Relaxed structures: Co2PtNi2

Films of Co2PtNi2 with (001) faces were cut to different thicknesses. Each has the bulk's composition, and bare surfaces. Indices refer to the conventional cell of the ordered crystal (C2/m). On the tetragonal axes of the simpler crystal in which Co and Ni aren't told apart, (001) is of the type {110}. The in-plane lattice was held at the bulk's, and all atoms relaxed.

The (001) surface of Co2PtNi2 (C2/m), 4.0 Å film, spin-polarized, relaxed in PBEsol:
5
Lattice="3.5761 0 0 -1.788 3.9723 0 0 0 16.2719" pbc="T T F"
Co 0 0.866 6.678
Ni 1.788 2.346 7.3
Pt 0 3.948 8.136
Ni 0 1.577 8.972
Co 1.788 3.057 9.594

The (001) surface of Co2PtNi2 (C2/m), 8.1 Å film, spin-polarized, relaxed in PBEsol:
10
Lattice="3.5761 0 0 -1.788 3.9723 0 0 0 20.3019" pbc="T T F"
Co 0 0.946 6.68
Ni 1.788 2.348 7.372
Pt 0 3.914 8.069
Ni 0 1.563 9.001
Co 1.788 3.133 9.807
Co 1.788 0.766 10.495
Ni 0 2.336 11.301
Pt 1.788 3.957 12.233
Ni 1.788 1.551 12.93
Co 0 2.953 13.622

The (001) surface of Co2PtNi2 (C2/m), 12.1 Å film, spin-polarized, relaxed in PBEsol:
15
Lattice="3.5761 0 0 -1.788 3.9723 0 0 0 24.3318" pbc="T T F"
Co 0 0.942 6.685
Ni 1.788 2.34 7.364
Pt 0 3.909 8.071
Ni 0 1.56 9.009
Co 1.788 3.114 9.782
Co 1.788 0.766 10.505
Ni 0 2.342 11.329
Pt 1.788 3.923 12.166
Ni 1.788 1.533 13.003
Co 0 3.108 13.826
Co 0 0.76 14.549
Ni 1.788 2.315 15.322
Pt 0 3.938 16.261
Ni 0 1.534 16.968
Co 1.788 2.932 17.647
